Relaxed structures: MoCo3

In MoCo3, one Mo atom in 6 was replaced by V, Mn or W. All runs used one cell of 24 atoms, in which the atoms and the lattice relaxed.

V substituting for Mo in MoCo3 (P63/mmc), 1 in 6, spin-polarized, relaxed in PBEsol (VASP):
{"group": "R32", "cell": {"a": 8.692, "c": 12.054}, "sites": [["Co", "9d", 0, 0.5056, 0], ["Co", "9e", 0, 0.8278, 0.5], ["Co", "18f", 0.0002, 0.8295, 0.8344], ["Co", "18f", 0.0019, 0.5057, 0.6665], ["Mo", "6c", 0, 0, 0.3325], ["Mo", "9e", 0, 0.3333, 0.5], ["V", "3a", 0, 0, 0]]}

Mn substituting for Mo in MoCo3 (P63/mmc), 1 in 6, spin-polarized, relaxed in PBEsol (VASP):
{"group": "R32", "cell": {"a": 8.683, "c": 12.035}, "sites": [["Co", "9d", 0, 0.506, 0], ["Co", "9e", 0, 0.8271, 0.5], ["Co", "18f", 0.0002, 0.8316, 0.8352], ["Co", "18f", 0.0021, 0.506, 0.6662], ["Mn", "3a", 0, 0, 0], ["Mo", "6c", 0, 0, 0.3332], ["Mo", "9e", 0, 0.3326, 0.5]]}

W substituting for Mo in MoCo3 (P63/mmc), 1 in 6, spin-polarized, relaxed in PBEsol (VASP):
{"group": "R32", "cell": {"a": 8.724, "c": 12.094}, "sites": [["Co", "9d", 0, 0.5048, 0], ["Co", "9e", 0, 0.8284, 0.5], ["Co", "18f", 0, 0.8281, 0.8331], ["Co", "18f", 0.0003, 0.5049, 0.3333], ["Mo", "6c", 0, 0, 0.3333], ["Mo", "9e", 0, 0.3332, 0.5], ["W", "3a", 0, 0, 0]]}
